Crystal record: SnGeTe3 (P21/c)

This crystal was modelled from SnGeS3 (P21/c) by replacing S by Te.

How was it computed?
Our DFT code relaxed the cell in rVV10, with our DFT code's soft PAW datasets, plane waves to 420 eV, Gaussian smearing of 0.02 eV. That geometry also served for the hybrid PBE0 (VASP) and GLLB-SC (GPAW).

Computing times, on virtual CPUs of a shared Intel Xeon (Granite Rapids) server
Method | k-points | One run
rVV10 (our DFT code) | 3×2×3 | 2.7 min on 2 CPUs
GLLB-SC (GPAW) | 3×2×3 | not given
PBE0 (VASP) | 2×1×2 | not given
One run is the wall time to compute the 20-atom cell from scratch, at fixed geometry with those k-points, plus any analysis of its bands, orbitals and charges, which differs between methods.

Spin-orbit coupling is left out of the properties listed below, though the crystal holds Te. The geometry comes from the rVV10 functional, which tends to make lattice constants too large, by up to about 3%.

Where are the atoms?
Monoclinic, P21/c (No. 14), with a = 7.996 Å, b = 11.132 Å, c = 8.068 Å, β = 105.2°
Te 4e (0.955, 0.1742, 0.044), 4e (0.463, 0.1840, 0.154), 4e (0.223, 0.0130, 0.393)
Ge 4e (0.337, 0.7021, 0.018)
Sn 4e (0.138, 0.3943, 0.230)

Sn has 4 Te at 3.04 to 3.33 Å; Ge has 4 Te at 2.64 to 2.72 Å.

What does the calculation predict?
Property | Method and value
Band gap (eV) | rVV10 gives 0.17, PBE0 gives 1.32, GLLB-SC gives 0.47
Formation energy (eV/atom) | rVV10 gives −0.098
Volume per atom (Å³) | rVV10 gives 34.66
Harmonic-mean electron mass (m_e) | GLLB-SC gives 0.295